GeZrO4 (Pmmn)

GeZrO4 was modelled from HfZrO4 (Pmmn; itself made from HfO2 by substitution) by replacing Hf by Ge.

Method
Quantum ESPRESSO relaxed the cell in LDA, with GBRV 1.5 ultrasoft LDA pseudopotentials, cutoffs of 45 Ry for the orbitals and 360 Ry for the density, and Gaussian smearing of 0.02 eV. That geometry also served for G0W0@PBEsol (VASP). A copy was also relaxed with the machine-learned potential MACE-MPA-0.

Computing times, on virtual CPUs of a shared server
Method | k-points | One run
LDA (Quantum ESPRESSO) | 7×7×3 | 70 s on 4 CPUs
r2SCAN (VASP) | 7×7×3 | not given
HSE06@PBE (GPAW) | 4×4×2 | not given
G0W0@PBEsol (VASP) | 3×3×1 | not given
MACE-MPA-0 | n/a | under 1 s on 1 CPU
One run is the wall time to compute the 12-atom cell from scratch, at fixed geometry with those k-points, plus any analysis of its bands, orbitals and charges, which differs between methods.

A machine-learned potential finds that this structure, once disturbed, distorts and gains at least 126 meV per atom. The G0W0@PBEsol gap is rough, as its k-mesh is coarse.

Structure
The crystal is orthorhombic (Pmmn). Its primitive cell in fractional coordinates:
a, b, c = 3.371, 3.438, 10.576 Å; α, β, γ = 90°, 90°, 90°
O 0 0.5 0.9708
O 0.5 0 0.0292
O 0.5 0 0.7791
O 0 0.5 0.7027
O 0 0.5 0.4558
O 0.5 0 0.5442
O 0.5 0 0.2973
O 0 0.5 0.2209
Zr 0.5 0.5 0.8724
Zr 0 0 0.1276
Ge 0 0 0.6242
Ge 0.5 0.5 0.3758

Properties
Method | Band gap (eV) | Formation energy (eV/atom) | Volume per atom (Å³) | Harmonic-mean electron mass (m_e)
LDA | 1.31 | −2.693 | 10.21 | 0.288
G0W0@PBEsol | 2.65 | n/a | n/a | n/a
MACE-MPA-0 | n/a | −2.435 | 11.41 | n/a

In LDA the gap is direct; the valence edge is mainly O p; the conduction edge is mainly Ge s, O p and O s.

Experiment
A sample of this composition has been made, with a cell that fits I41/amd (Hirano et al., 2002).

Stability
At 0 K, MACE-MPA-0 finds it unstable, with imaginary vibration at the zone centre (down to 132i cm⁻¹).